AgCuTcCl6 (R3)

The starting structure is that of ReAg2Cl6 (R-3), with half of the Ag replaced by Cu and Re replaced by Tc in one ordered arrangement.

VASP relaxed the cell in rVV10, with PBE PAW potentials (Cl, Cu, Tc_pv, Ag), a 520 eV cutoff, Gaussian smearing of 0.1 eV. A copy was also relaxed with LDA (our DFT code).

Computing times, on virtual CPUs of a shared Intel Xeon (Granite Rapids) server
Method | k-points | One run
rVV10 (VASP) | 6×6×6 | not given
LDA (our DFT code) | 6×6×6 | 46 s on 1 CPU
r2SCAN+SOC (our DFT code) | 6×6×6 | 12 min on 2 CPUs
One run is the wall time to compute the 9-atom cell from scratch, at fixed geometry with those k-points, plus any analysis of its bands, orbitals and charges, which differs between methods.

The geometry comes from the rVV10 functional, which tends to make lattice constants too large, by up to about 3%.

Method | Formation energy (eV/atom) | Volume per atom (Å³)
rVV10 | −0.715 | 22.08
LDA | −0.715 | 19.87

It has no band gap in rVV10.

The crystal is trigonal (R3). Its primitive cell in JSON:
{"lattice_angstrom": [[3.1459, 1.8163, 5.7955], [-3.1459, 1.8163, 5.7955], [0.0, -3.6325, 5.7955]], "species": ["Cl", "Cl", "Cl", "Cl", "Cl", "Cl", "Cu", "Tc", "Ag"], "fractional": [[0.2466, 0.8506, 0.6273], [0.6273, 0.2466, 0.8506], [0.8506, 0.6273, 0.2466], [0.1156, 0.3937, 0.7365], [0.3937, 0.7365, 0.1156], [0.7365, 0.1156, 0.3937], [0.7496, 0.7496, 0.7496], [0.4972, 0.4972, 0.4972], [0.2829, 0.2829, 0.2829]]}

Tc has 6 Cl at 2.35 to 2.42 Å; Cu has 3 Cl at 2.27 Å; Ag has 6 Cl at 2.55 to 3.02 Å.